Monoclinic Sr2Co2O5 from first principles

The starting structure is Crystallography Open Database 1528661.

Method
VASP relaxed the atoms and the lattice in PBE+U, with PBE PAW potentials (O, Co, Sr_sv), a 520 eV cutoff, Gaussian smearing of 0.05 eV, U = 3.32 eV on Co d and 4×4×4 k-points along the computed cell's own vectors. r2SCAN was run once at that geometry, with no U, from the same starting spins. The spins are collinear and spin–orbit coupling is left out, so no moment has an orbital part. An atom's moment is the part within a sphere round it, so the atoms' moments needn't add up to the cell's. In a test, such moments on V to Ni lay typically 0.2 to 0.4 μB from measured ordered moments. In a test, a search of spin orders like the one below ended with antiparallel spins for three in four known antiferromagnets, and with parallel ones for seven in eight ferromagnets.

Computing times, on virtual CPUs of a shared server
Method | k-points | Work | Runs | Total CPU time
PBE+U (VASP) | 4×4×4 | 1 cell of 18 atoms, relaxed | 22 | 21 h
r2SCAN (VASP) | 4×4×4 | 1 cell of 18 atoms, fixed geometry | 1 | 72 min
A total includes any relaxation, mostly from another method's geometry, and further runs for band edges, spin states, other properties or references, whose cells and meshes can differ.

The PBE+U formation energy is against the pure elements, each relaxed by the same method but with no U on Co. It includes the fitted corrections of Wang et al. (2021) that the Materials Project uses: −0.687 eV for each O and −1.638 eV for each Co. In a test on known compounds, such values lay typically 0.05 eV per atom from measured enthalpies, and over 0.18 in one case of ten. It doesn't show whether the crystal is stable against other compounds.

Structure
The crystal is monoclinic (Cc). Its 18-atom cell in extended XYZ format, in Å:
18
Lattice="0.012 0 5.5 0 5.6478 0 -7.9399 2.8239 2.7321" pbc="T T T"
O -3.946 3.598 4.822
O -3.952 4.874 2.072
O -5.607 2.535 2.663
O -2.207 5.888 5.461
O -2.213 2.584 2.711
O -5.601 5.936 5.413
O -0.109 4.321 4.246
O -7.836 4.346 6.809
O -7.842 4.125 4.059
O -0.115 4.15 1.496
Co -0.105 5.658 5.522
Co -0.111 2.814 2.772
Co -3.949 3.172 2.955
Co -3.943 5.299 5.705
Sr -6.162 2.747 5.525
Sr -1.773 5.711 2.792
Sr -1.767 2.761 5.542
Sr -6.168 5.724 2.775

Spin moments in μB, in the same order of atoms:
PBE+U: 0.01 −0.01 0.28 −0.10 0.10 −0.28 0.14 −0.13 0.13 −0.14 2.92 −2.92 2.89 −2.89 0.00 0.00 0.00 0.00
r2SCAN: 0.01 −0.01 0.32 −0.12 0.12 −0.32 0.16 −0.16 0.16 −0.16 2.85 −2.85 2.82 −2.82 0.00 0.00 0.00 0.00

Results
Property | Method and value
Net spin moment of the 18-atom cell | PBE+U gives 0.00 μB, r2SCAN gives 0.00 μB
Formation energy | PBE+U gives −2.193 eV/atom
Volume | PBE+U gives 13.71 Å³ per atom

In PBE+U the state given has antiparallel spins that cancel, and a gap at the computed k-points. Its spins started with sizes of 4 μB on Co. The crystal was first relaxed from a start with parallel spins, and two other patterns of signs were then tried at that geometry. The lower lay 11 meV per atom of Co below the first state, so it was relaxed in its turn and is the one given. The first had parallel spins, with a net moment of 12.00 μB for this cell. An order that wasn't tried may lie lower. The relaxation kept the symmetry of the atoms and their starting spins. Any distortions of under 0.02 Å were then averaged out. The crystal started in the space group Ima2 and ended in Cc. That change may belong to this one state at 0 K, and need not be seen in a sample.